Tl2MnC2O6 (R-3)

The starting structure is that of Na2MgC2O6 (R-3), with Mg replaced by Mn, and Na replaced by Tl.

Method
VASP relaxed the atoms and the lattice in PBE+U, with PBE PAW potentials (C, O, Mn_pv, Tl_d), a 520 eV cutoff, Gaussian smearing of 0.05 eV, U = 3.9 eV on Mn d and 5×3×5 k-points along the computed cell's own vectors. r2SCAN was run once at that geometry, with no U, from the same starting spins. The spins are collinear and spin–orbit coupling is left out, so no moment has an orbital part. An atom's moment is the part within a sphere round it, so the atoms' moments needn't add up to the cell's. In a test, such moments on V to Ni lay typically 0.2 to 0.4 μB from measured ordered moments. In a test, a search of spin orders like the one below ended with antiparallel spins for three in four known antiferromagnets, and with parallel ones for seven in eight ferromagnets.

Computing times, on virtual CPUs of a shared Intel Xeon server
Method | k-points | Work | Runs | Total CPU time
PBE+U (VASP) | 5×3×5 | 1 cell of 22 atoms, relaxed | 9 | 4.1 h
r2SCAN (VASP) | 5×3×5 | 1 cell of 22 atoms, fixed geometry | 1 | 1.8 h
A total includes any relaxation, mostly from another method's geometry, and further runs for band edges, spin states, other properties or references, whose cells and meshes can differ.

The atoms moved far, or the cell changed much in shape, as it relaxed. So its bonds may not be those of the starting structure. The PBE+U formation energy is against the pure elements, each relaxed by the same method but with no U on Mn. It includes the fitted corrections of Wang et al. (2021) that the Materials Project uses: −0.687 eV for each O and −1.668 eV for each Mn. In a test on known compounds, such values lay typically 0.05 eV per atom from measured enthalpies, and over 0.18 in one case of ten. It doesn't show whether the crystal is stable against other compounds.

Structure
The crystal is trigonal (R-3). Its 22-atom cell in JSON:
{"lattice_angstrom": [[2.5555, 4.4263, 0.0], [-7.6665, 4.4263, 0.0], [0.0, -2.9509, 8.4338]], "species": ["C", "C", "C", "C", "O", "O", "O", "O", "O", "O", "O", "O", "O", "O", "O", "O", "Mn", "Mn", "Tl", "Tl", "Tl", "Tl"], "fractional": [[0.576, 0.192, 0.1521], [0.924, 0.308, 0.8479], [0.076, 0.692, 0.1521], [0.424, 0.808, 0.8479], [0.0071, 0.169, 0.8452], [0.6725, 0.3345, 0.8452], [0.0881, 0.4191, 0.8452], [0.4929, 0.331, 0.1548], [0.4119, 0.0809, 0.1548], [0.8275, 0.1655, 0.1548], [0.5071, 0.669, 0.8452], [0.1725, 0.8345, 0.8452], [0.5881, 0.9191, 0.8452], [0.9929, 0.831, 0.1548], [0.9119, 0.5809, 0.1548], [0.3275, 0.6655, 0.1548], [0.0, 0.0, 0.0], [0.5, 0.5, 0.0], [0.1629, 0.3876, 0.3258], [0.3371, 0.1124, 0.6742], [0.6629, 0.8876, 0.3258], [0.8371, 0.6124, 0.6742]]}

Spin moments in μB, in the same order of atoms:
PBE+U: 0.00 0.00 0.00 0.00 0.01 −0.01 −0.01 −0.01 0.01 0.01 −0.01 0.01 0.01 0.01 −0.01 −0.01 4.65 −4.65 0.00 0.00 0.00 0.00
r2SCAN: 0.01 −0.01 −0.01 0.01 0.01 −0.02 −0.02 −0.01 0.02 0.02 −0.01 0.02 0.02 0.01 −0.02 −0.02 4.58 −4.58 0.00 0.00 0.00 0.00

Results
Property | Method and value
Net spin moment of the 22-atom cell | PBE+U gives 0.00 μB, r2SCAN gives 0.00 μB
Formation energy | PBE+U gives −1.740 eV/atom
Volume | PBE+U gives 17.35 Å³ per atom

In PBE+U the state given has antiparallel spins that cancel, and a gap at the computed k-points. Its spins started with sizes of 5 μB on Mn. The cell was doubled to hold this order. The crystal was first relaxed from a start with parallel spins, and two other patterns of signs were then tried at that geometry. The lower lay 4 meV per atom of Mn below the first state, so it was relaxed in its turn and is the one given. The first had parallel spins, with a net moment of 10.00 μB for this cell. So small a difference leaves the true order open. The relaxation kept the symmetry of the atoms and their starting spins. Any distortions of under 0.02 Å were then averaged out.